Monoclinic Ba4AuPSeS from first principles

This crystal was derived from Ba4AuPSe2 (P2/m) by making a 2 + 2 superlattice of Se and S (100) planes (on the ordered crystal's own axes).

Method
We optimised the atoms and lattice with plane-wave HSE06 in VASP, keeping the symmetry. For comparison we relaxed it with r2SCAN (VASP).

Computing times, on virtual CPUs of a shared Intel Xeon server
Method | k-points | One run
HSE06 (VASP) | 4×2×1 | 9 min on 16 CPUs
r2SCAN (VASP) | 5×3×2 | 7.2 min on 8 CPUs
r2SCAN-L (VASP) | 5×3×2 | 46 min on 4 CPUs
M06 (VASP) | 3×2×1 | 5.2 min on 16 CPUs
One run is the wall time to compute the 16-atom cell from scratch, at fixed geometry with those k-points, plus any analysis of its bands, orbitals and charges, which differs between methods. Semilocal runs correct the energies, forces and stresses of HSE06 (VASP) for a coarse k-mesh, and a single run's time leaves them out.

The formation energy's elemental references include orthorhombic P and the S8 molecule. The HSE06 k-mesh is coarse, which can put its gap about 0.05 eV off.

Properties
Method | Band gap (eV) | Formation energy (eV/atom) | Volume per atom (Å³)
HSE06 | 0.90 | −1.575 | 35.77
r2SCAN | 0.51 | −1.681 | 35.75

In HSE06 the gap is indirect; the valence edge is mainly P p; the conduction edge is mainly Au p, Ba d and Ba p. M06 typically makes a semiconductor's gap 0.5 eV too wide. The hybrid M06 in the program VASP disagrees on the band gap, giving 1.54 eV.

Stability
At 0 K, the machine-learned potential MACE-MPA-0 finds no imaginary vibration in a supercell of 64 atoms.

Structure
The crystal is monoclinic, Pm (No. 6), with a = 8.077 Å, b = 4.661 Å, c = 15.481 Å, β = 100.9°. Its sites are P 1b (0.752, 1/2, 0.7539), 1b (0.249, 1/2, 0.2464); S 1b (0.498, 1/2, 0.9985), 1a (0.252, 0, 0.7518); Se 1b (0.002, 1/2, 0.5013), 1a (0.749, 0, 0.2483); Ba 1a (0.615, 0, 0.8705), 1a (0.124, 0, 0.3659), 1a (0.883, 0, 0.6366), 1a (0.378, 0, 0.1274), 1b (0.133, 1/2, 0.8638), 1b (0.620, 1/2, 0.3643), 1b (0.375, 1/2, 0.6407), 1b (0.872, 1/2, 0.1311); Au 1a (0.999, 0, 0.9962), 1a (0.501, 0, 0.5034).